Relaxed structures: Hf3ZrSe6Te2

Sheets with different numbers of (100) layers were taken from layered Hf3ZrSe6Te2, stacked as in the bulk. Indices refer to the conventional cell of the ordered crystal (Cm). Each sheet stands free in vacuum, and its atoms and in-plane lattice relaxed.

Hf3ZrSe6Te2 (Cm), relaxed in rVV10 (our DFT code):
{"group": "Cm", "cell": {"a": 14.423, "b": 3.849, "c": 13.356, "beta": 117.5}, "sites": [["Hf", "2a", 0.0015, 0, 0.4997], ["Hf", "2a", 0.0073, 0.5, 0.2582], ["Hf", "2a", 0.0076, 0, 0.0057], ["Se", "2a", 0.1231, 0.5, 0.9776], ["Se", "2a", 0.1245, 0, 0.7263], ["Se", "2a", 0.1273, 0, 0.2308], ["Se", "2a", 0.1276, 0.5, 0.4818], ["Se", "2a", 0.3784, 0, 0.5174], ["Se", "2a", 0.3813, 0.5, 0.2743], ["Te", "2a", 0.3577, 0.5, 0.7626], ["Te", "2a", 0.3608, 0, 0.0181], ["Zr", "2a", 0.003, 0.5, 0.7475]]}

Hf3ZrSe6Te2 (Cm), relaxed in HSE06+D3 (VASP):
{"group": "Cm", "cell": {"a": 14.55, "b": 3.807, "c": 13.145, "beta": 116.55}, "sites": [["Hf", "2a", 0.4937, 0, 0.7427], ["Hf", "2a", 0.4955, 0.5, 0.4988], ["Hf", "2a", 0.4958, 0.5, 0.9961], ["Se", "2a", 0.1129, 0, 0.7214], ["Se", "2a", 0.1143, 0.5, 0.4794], ["Se", "2a", 0.3758, 0, 0.521], ["Se", "2a", 0.3786, 0.5, 0.2747], ["Se", "2a", 0.3793, 0.5, 0.7735], ["Se", "2a", 0.3831, 0, 0.0246], ["Te", "2a", 0.1362, 0.5, 0.9795], ["Te", "2a", 0.138, 0, 0.2364], ["Zr", "2a", 0.4968, 0, 0.2519]]}

A sheet of Hf3ZrSe6Te2 (Cm), 1 layer, relaxed in r2SCAN+D3(BJ) (our DFT code):
12
Lattice="3.8239 0 0 0 13.2375 0 0 0 16.4534" pbc="T T F"
Te 1.912 1.181 6.504
Te 0 10.989 6.501
Se 0 4.454 6.868
Se 1.912 7.631 6.872
Hf 0 0.018 8.329
Hf 1.912 3.369 8.398
Hf 0 6.609 8.429
Zr 1.912 9.876 8.378
Se 1.912 12.161 9.811
Se 0 2.189 9.863
Se 0 8.818 9.928
Se 1.912 5.51 9.97

A sheet of Hf3ZrSe6Te2 (Cm), 1 layer, relaxed in rVV10 (our DFT code):
12
Lattice="3.8522 0 0 0 13.3567 0 0 0 16.4534" pbc="T T F"
Te 1.926 1.19 6.479
Te 0 11.097 6.468
Se 0 4.488 6.834
Se 1.926 7.705 6.831
Hf 0 0.015 8.345
Hf 1.926 3.402 8.404
Hf 0 6.672 8.42
Zr 1.926 9.962 8.374
Se 1.926 12.26 9.846
Se 0 2.208 9.9
Se 1.926 5.564 9.997
Se 0 8.899 9.952

A sheet of Hf3ZrSe6Te2 (Cm), 1 layer, relaxed in HSE06+D3 (VASP):
12
Lattice="3.8144 0 0 0 13.1648 0 0 0 16.4534" pbc="T T F"
Te 1.907 1.17 6.511
Te 0 10.929 6.508
Se 0 4.424 6.865
Se 1.907 7.59 6.869
Hf 0 0.02 8.334
Hf 1.907 3.348 8.395
Hf 0 6.572 8.422
Zr 1.907 9.825 8.376
Se 1.907 12.095 9.817
Se 0 2.182 9.865
Se 0 8.769 9.925
Se 1.907 5.482 9.963

A sheet of Hf3ZrSe6Te2 (Cm), 2 layers, relaxed in r2SCAN+D3(BJ) (our DFT code):
24
Lattice="3.8191 0 0 0 13.226 0 0 0 22.851" pbc="T T F"
Te 1.91 1.172 6.509
Te 0 10.982 6.472
Se 1.91 7.597 6.847
Se 0 4.414 6.874
Hf 0 0.006 8.33
Zr 1.91 9.854 8.336
Hf 1.91 3.342 8.419
Hf 0 6.581 8.407
Se 1.91 12.124 9.799
Se 0 2.162 9.887
Se 0 8.802 9.888
Se 1.91 5.494 9.963
Te 1.91 7.717 12.958
Te 0 11.096 12.952
Se 1.91 1.155 13.229
Se 0 4.37 13.235
Hf 0 0.089 14.782
Hf 1.91 3.321 14.774
Zr 0 6.584 14.807
Hf 1.91 9.966 14.795
Se 0 2.238 16.328
Se 1.91 5.494 16.332
Se 0 8.858 16.269
Se 1.91 12.166 16.277

A sheet of Hf3ZrSe6Te2 (Cm), 2 layers, relaxed in rVV10 (our DFT code):
24
Lattice="3.85 0 0 0 13.3553 0 0 0 22.851" pbc="T T F"
Te 0 11.106 6.437
Te 1.925 1.184 6.494
Se 0 4.448 6.85
Se 1.925 7.675 6.805
Zr 1.925 9.95 8.326
Hf 0 0.006 8.353
Hf 1.925 3.378 8.438
Hf 0 6.648 8.398
Se 1.925 12.23 9.84
Se 0 2.182 9.94
Se 0 8.893 9.909
Se 1.925 5.556 9.998
Te 1.925 7.798 12.929
Te 0 11.197 12.926
Se 1.925 1.16 13.181
Se 0 4.42 13.183
Hf 0 0.092 14.778
Hf 1.925 3.355 14.752
Zr 0 6.644 14.805
Hf 1.925 10.061 14.815
Se 0 2.264 16.344
Se 0 8.931 16.307
Se 1.925 12.288 16.309
Se 1.925 5.54 16.354
